Relaxed structures: Si4GeSn3

In Si4GeSn3, a fraction x of the Ge atoms was replaced by C. Every composition used one cell of 16 atoms with 2 of these sites, and the atoms and the lattice relaxed.

Si4GeSn3 (Pmm2), relaxed in PBE (VASP):
{"group": "Pmm2", "cell": {"a": 4.208, "b": 8.312, "c": 5.982}, "sites": [["Ge", "1c", 0.5, 0, 0.7244], ["Si", "1a", 0, 0, 0.5018], ["Si", "1b", 0, 0.5, 0.4709], ["Si", "2g", 0, 0.2435, 0.2731], ["Sn", "1d", 0.5, 0.5, 0.7257], ["Sn", "2h", 0.5, 0.2377, 0.0156]]}

Si4CSn3 (Pmm2), relaxed in PBE (VASP):
{"group": "Pmm2", "cell": {"a": 3.922, "b": 8.075, "c": 5.653}, "sites": [["C", "1c", 0.5, 0, 0.7284], ["Si", "1a", 0, 0, 0.5648], ["Si", "1b", 0, 0.5, 0.4382], ["Si", "2g", 0, 0.2253, 0.2826], ["Sn", "1d", 0.5, 0.5, 0.7276], ["Sn", "2h", 0.5, 0.2079, 0.9879]]}
